Au6Ag5Cu (Immm)

The starting structure is a calculated one from the Alexandria database (agm006089488).

Method
We optimised the atoms and lattice with plane-wave r2SCAN in our DFT code, keeping the symmetry. For comparison we relaxed it with PBEsol (our DFT code) and the machine-learned potential PET-OMAD-S.

Computing times, on virtual CPUs of a shared AMD EPYC server
Method | k-points | One run
r2SCAN (our DFT code) | 8×8×8 | 91 s on 2 CPUs
r2SCAN (VASP) | 8×8×8 | not given
PBEsol (our DFT code) | 8×8×8 | 2.3 min on 2 CPUs
r2SCAN+rVV10 (our DFT code) | 8×8×8 | 49 s on 2 CPUs
HSE06 (our DFT code) | 8×8×8 | 95 s on 16 CPUs
HSE12s (our DFT code) | 8×8×8 | 80 s on 16 CPUs
PET-OMAD-S | n/a | under 1 s on 1 CPU
One run is the wall time to compute the 12-atom cell from scratch, at fixed geometry with those k-points, plus any analysis of its bands, orbitals and charges, which differs between methods.

The density of states is a broadened average over interpolated bands, and can be 20% or more from the value at the Fermi level itself.

Structure
The crystal is orthorhombic (Immm). Its primitive cell in extended XYZ format, in Å:
12
Lattice="-4.0695 0 0 -2.0347 -4.0729 -6.1281 -2.0347 -4.0729 6.1281" pbc="T T T"
Cu 0 0 0
Ag -4.069 -4.073 0
Ag -2.035 -4.073 -2.005
Ag -2.035 -4.073 2.005
Ag -4.069 -4.073 -4.066
Ag -4.069 -4.073 4.066
Au -2.035 -1.929 0
Au -6.104 -6.216 0
Au -4.069 -6.157 2.011
Au -4.069 -1.989 -2.011
Au -4.069 -1.989 2.011
Au -4.069 -6.157 -2.011

Properties
Formation energy (eV/atom): r2SCAN gives −0.059, PBEsol gives −0.046, PET-OMAD-S gives −0.044
Volume per atom (Å³): r2SCAN gives 16.93, PBEsol gives 16.38, PET-OMAD-S gives 16.35
Bulk modulus (GPa): PBEsol gives 150, PET-OMAD-S gives 140
Density of states within 0.4 eV of E_F (states/eV per atom): r2SCAN gives 0.26, PBEsol gives 0.27
Highest phonon at Γ (cm⁻¹): PBEsol gives 171, PET-OMAD-S gives 166

It has no band gap in r2SCAN. It has none in HSE06 or HSE12s either.

Stability
At 0 K, PBEsol finds no imaginary vibration at the zone centre.